Relaxed structures: Pd3Pb

In Pd3Pb, every Pd atom was replaced by Ti, Ni or Hf. Each began in the structure of Pd3Pb, and the atoms and the lattice relaxed within its symmetry.

Pd3Pb (Pm-3m), relaxed in WC (GPAW):
{"group": "Pm-3m", "cell": {"a": 4.049}, "sites": [["Pb", "1a", 0, 0, 0], ["Pd", "3c", 0, 0.5, 0.5]]}

Pd3Pb (Pm-3m), relaxed in r2SCAN+rVV10 (VASP):
{"group": "Pm-3m", "cell": {"a": 4.053}, "sites": [["Pb", "1a", 0, 0, 0], ["Pd", "3c", 0, 0.5, 0.5]]}

Pd3Pb (Pm-3m), relaxed in BLYP (SIESTA):
{"group": "Pm-3m", "cell": {"a": 4.234}, "sites": [["Pb", "1a", 0, 0, 0], ["Pd", "3c", 0, 0.5, 0.5]]}

Ti3Pb (Pm-3m), relaxed in PBEsol (VASP):
{"group": "Pm-3m", "cell": {"a": 4.153}, "sites": [["Pb", "1a", 0, 0, 0], ["Ti", "3c", 0, 0.5, 0.5]]}

Ti3Pb (Pm-3m), relaxed in WC (GPAW):
{"group": "Pm-3m", "cell": {"a": 4.155}, "sites": [["Pb", "1a", 0, 0, 0], ["Ti", "3c", 0, 0.5, 0.5]]}

Ti3Pb (Pm-3m), relaxed in r2SCAN+rVV10 (VASP):
{"group": "Pm-3m", "cell": {"a": 4.189}, "sites": [["Pb", "1a", 0, 0, 0], ["Ti", "3c", 0, 0.5, 0.5]]}

Ti3Pb (Pm-3m), relaxed in BLYP (SIESTA):
{"group": "Pm-3m", "cell": {"a": 4.283}, "sites": [["Pb", "1a", 0, 0, 0], ["Ti", "3c", 0, 0.5, 0.5]]}

Ni3Pb (Pm-3m), relaxed in BLYP (SIESTA):
{"group": "Pm-3m", "cell": {"a": 3.896}, "sites": [["Ni", "3c", 0, 0.5, 0.5], ["Pb", "1a", 0, 0, 0]]}

Hf3Pb (Pm-3m), relaxed in r2SCAN (VASP):
{"group": "Pm-3m", "cell": {"a": 4.449}, "sites": [["Hf", "3c", 0, 0.5, 0.5], ["Pb", "1a", 0, 0, 0]]}

Hf3Pb (Pm-3m), relaxed in PBEsol (VASP):
{"group": "Pm-3m", "cell": {"a": 4.41}, "sites": [["Hf", "3c", 0, 0.5, 0.5], ["Pb", "1a", 0, 0, 0]]}

Hf3Pb (Pm-3m), relaxed in BLYP (SIESTA):
{"group": "Pm-3m", "cell": {"a": 4.539}, "sites": [["Hf", "3c", 0, 0.5, 0.5], ["Pb", "1a", 0, 0, 0]]}

Ni3Pb (Pm-3m), held on the lattice of Pd3Pb, spin-polarized, relaxed in r2SCAN (VASP):
{"group": "Pm-3m", "cell": {"a": 4.078}, "sites": [["Ni", "3c", 0, 0.5, 0.5], ["Pb", "1a", 0, 0, 0]]}

Ni3Pb (Pm-3m), held on the lattice of Pd3Pb, spin-polarized, relaxed in PBEsol (VASP) (doubtful):
{"group": "Pm-3m", "cell": {"a": 4.038}, "sites": [["Ni", "3c", 0, 0.5, 0.5], ["Pb", "1a", 0, 0, 0]]}

Ni3Pb (Pm-3m), held on the lattice of Pd3Pb, spin-polarized, relaxed in BLYP (SIESTA) (doubtful):
{"group": "Pm-3m", "cell": {"a": 4.234}, "sites": [["Ni", "3c", 0, 0.5, 0.5], ["Pb", "1a", 0, 0, 0]]}
